Relaxed structures: WTaS2Se2

In WTaS2Se2, one Se atom in 8 (next to 3 Ta) was replaced by P or As. All runs used one cell of 24 atoms, in which the atoms and the lattice relaxed.

P substituting for Se (next to 3 Ta) in WTaS2Se2 (P3m1), 1 in 8, relaxed in PBE+D3(BJ) (VASP):
{"group": "P3m1", "cell": {"a": 6.569, "c": 12.306}, "sites": [["P", "1a", 0, 0, 0.6225], ["S", "1a", 0, 0, 0.8849], ["S", "1b", "1/3", "2/3", 0.3777], ["S", "3d", 0.3319, 0.1659, 0.378], ["S", "3d", 0.5001, 0.0002, 0.88], ["Se", "1b", "1/3", "2/3", 0.1173], ["Se", "3d", 0.001, 0.5005, 0.6123], ["Se", "3d", 0.334, 0.167, 0.1171], ["Ta", "1b", "1/3", "2/3", 0.7546], ["Ta", "3d", 0.3255, 0.1628, 0.7534], ["W", "1a", 0, 0, 0.2545], ["W", "3d", 0.5001, 0.0002, 0.2553]]}

As substituting for Se (next to 3 Ta) in WTaS2Se2 (P3m1), 1 in 8, relaxed in PBE+D3(BJ) (VASP):
{"group": "P3m1", "cell": {"a": 6.541, "c": 12.431}, "sites": [["As", "1a", 0, 0, 0.6017], ["S", "1a", 0, 0, 0.8875], ["S", "1b", "1/3", "2/3", 0.3763], ["S", "3d", 0.3328, 0.1664, 0.376], ["S", "3d", 0.5021, 0.0042, 0.8809], ["Se", "1b", "1/3", "2/3", 0.1172], ["Se", "3d", 0.0006, 0.5003, 0.6159], ["Se", "3d", 0.3337, 0.1668, 0.1171], ["Ta", "1b", "1/3", "2/3", 0.7562], ["Ta", "3d", 0.3225, 0.1612, 0.7584], ["W", "1a", 0, 0, 0.2538], ["W", "3d", 0.0001, 0.5001, 0.2542]]}
